Relaxed structures: Nb3Co8

Films of Nb3Co8 with (100) faces were cut to different thicknesses. Each has the bulk's composition, and bare surfaces. Indices refer to the conventional cell of the ordered crystal (C2/m). On the cubic axes of the simpler crystal in which Co and Nb aren't told apart, (100) is of the type {510}. The in-plane lattice was held at the bulk's, and all atoms relaxed.

The (100) surface of Nb3Co8 (C2/m), 4.0 Å film, spin-polarized, relaxed in PBE:
11
Lattice="3.6364 0 0 0 9.4188 0 0 0 16.6581" pbc="T T F"
Co 0 7.559 6.752
Co 1.818 6.061 7.281
Nb 1.818 2.552 7.372
Co 0 4.591 7.629
Co 0 0.591 7.657
Nb 1.818 8.335 8.329
Co 0 2.661 9.029
Co 0 6.661 9.001
Nb 1.818 4.701 9.286
Co 1.818 1.192 9.377
Co 0 9.112 9.906

The (100) surface of Nb3Co8 (C2/m), 8.0 Å film, spin-polarized, relaxed in PBE:
22
Lattice="3.6364 0 0 0 9.4188 0 0 0 20.6601" pbc="T T F"
Co 0 7.731 6.696
Co 1.818 6.139 7.02
Co 0 4.55 7.289
Nb 1.818 2.287 7.56
Co 0 0.714 8.029
Nb 1.818 8.39 8.352
Co 0 6.552 8.793
Nb 1.818 4.741 9.167
Co 0 2.86 9.312
Co 1.818 1.139 9.72
Co 0 8.686 10.169
Co 1.818 6.901 10.491
Co 0 5.03 10.94
Co 1.818 3.309 11.348
Nb 0 1.427 11.493
Co 1.818 9.036 11.867
Nb 0 7.198 12.308
Co 1.818 5.455 12.631
Nb 0 3.881 13.101
Co 1.818 1.619 13.372
Co 0 0.03 13.64
Co 1.818 7.857 13.964

The (100) surface of Nb3Co8 (C2/m), 12.0 Å film, spin-polarized, relaxed in PBE:
33
Lattice="3.6364 0 0 0 9.4188 0 0 0 24.6622" pbc="T T F"
Co 0 7.734 6.702
Co 1.818 6.171 7.01
Co 0 4.573 7.283
Nb 1.818 2.282 7.561
Co 0 0.695 8.02
Nb 1.818 8.38 8.379
Co 0 6.567 8.821
Nb 1.818 4.76 9.135
Co 0 2.858 9.306
Co 1.818 1.142 9.709
Co 0 8.704 10.19
Co 1.818 6.894 10.537
Co 0 5.043 10.905
Co 1.818 3.288 11.202
Nb 0 1.399 11.507
Co 1.818 9.073 11.978
Nb 0 7.252 12.331
Co 1.818 5.431 12.684
Nb 0 3.687 13.155
Co 1.818 1.797 13.461
Co 0 0.043 13.757
Co 1.818 7.61 14.125
Co 0 5.8 14.472
Co 1.818 3.943 14.953
Co 0 2.227 15.357
Nb 1.818 0.326 15.527
Co 0 7.938 15.841
Nb 1.818 6.124 16.283
Co 0 4.391 16.642
Nb 1.818 2.803 17.101
Co 0 0.513 17.379
Co 1.818 8.333 17.652
Co 0 6.771 17.96
